Relaxed structures: Nb4C2PS

Films of Nb4C2PS with (11-20) faces were cut to different thicknesses. Each has the bulk's composition, and bare surfaces. The in-plane lattice was held at the bulk's, and all atoms relaxed.

The (11-20) surface of Nb4C2PS (P-6m2), 5.0 Å film, relaxed in PBE:
24
Lattice="11.6374 0 0 0 5.7205 0 0 0 16.3028" pbc="T T F"
S 0 1.182 6.188
P 5.819 2.637 6.263
C 2.92 4.754 6.64
C 8.717 4.754 6.64
Nb 4.082 0.831 6.695
Nb 7.556 0.831 6.695
Nb 1.729 2.986 6.788
Nb 9.909 2.986 6.788
Nb 1.691 0.016 8.151
Nb 9.946 0.016 8.151
C 2.945 1.899 8.151
C 8.693 1.899 8.151
Nb 4.216 3.757 8.151
Nb 7.422 3.757 8.151
S 0 3.959 8.151
P 5.819 5.699 8.151
Nb 1.729 2.986 9.515
Nb 9.909 2.986 9.515
Nb 4.082 0.831 9.608
Nb 7.556 0.831 9.608
C 2.92 4.754 9.662
C 8.717 4.754 9.662
P 5.819 2.637 10.039
S 0 1.182 10.114

The (11-20) surface of Nb4C2PS (P-6m2), 6.6 Å film, relaxed in PBE:
32
Lattice="11.6374 0 0 0 5.7205 0 0 0 17.9541" pbc="T T F"
S 0 1.193 6.117
P 5.819 2.62 6.31
C 2.896 4.756 6.604
C 8.742 4.756 6.604
Nb 4.026 0.861 6.715
Nb 7.612 0.861 6.715
Nb 1.743 2.977 6.762
Nb 9.895 2.977 6.762
P 5.819 0.008 8.132
Nb 4.158 3.788 8.143
Nb 7.48 3.788 8.143
C 2.919 1.901 8.191
C 8.719 1.901 8.191
S 0 3.853 8.163
Nb 1.72 5.717 8.211
Nb 9.917 5.717 8.211
Nb 1.72 2.856 9.743
Nb 9.917 2.856 9.743
Nb 4.158 0.928 9.811
Nb 7.48 0.928 9.811
S 0 0.993 9.791
P 5.819 2.868 9.823
C 2.919 4.761 9.763
C 8.719 4.761 9.763
Nb 1.743 0.116 11.192
Nb 9.895 0.116 11.192
Nb 4.026 3.721 11.239
Nb 7.612 3.721 11.239
C 2.896 1.896 11.351
C 8.742 1.896 11.351
P 5.819 5.48 11.644
S 0 4.053 11.837

The (11-20) surface of Nb4C2PS (P-6m2), 8.3 Å film, relaxed in PBE:
40
Lattice="11.6374 0 0 0 5.7205 0 0 0 19.6055" pbc="T T F"
S 0 1.166 6.164
P 5.819 2.633 6.307
C 2.902 4.757 6.609
C 8.735 4.757 6.609
Nb 4.053 0.843 6.724
Nb 7.585 0.843 6.724
Nb 1.74 2.988 6.78
Nb 9.897 2.988 6.78
P 5.819 5.712 8.142
C 2.911 1.905 8.167
C 8.726 1.905 8.167
Nb 4.131 3.793 8.183
Nb 7.506 3.793 8.183
S 0 3.856 8.151
Nb 1.741 5.719 8.224
Nb 9.896 5.719 8.224
S 0 1.008 9.803
Nb 4.095 0.967 9.803
Nb 7.542 0.967 9.803
P 5.819 2.821 9.803
Nb 1.764 2.862 9.803
Nb 9.874 2.862 9.803
C 2.929 4.758 9.803
C 8.708 4.758 9.803
C 2.911 1.905 11.438
C 8.726 1.905 11.438
Nb 4.131 3.793 11.423
Nb 7.506 3.793 11.423
Nb 1.741 5.719 11.381
Nb 9.896 5.719 11.381
S 0 3.856 11.455
P 5.819 5.712 11.464
Nb 1.74 2.988 12.825
Nb 9.897 2.988 12.825
Nb 4.053 0.843 12.882
Nb 7.585 0.843 12.882
C 2.902 4.757 12.996
C 8.735 4.757 12.996
P 5.819 2.633 13.299
S 0 1.166 13.441
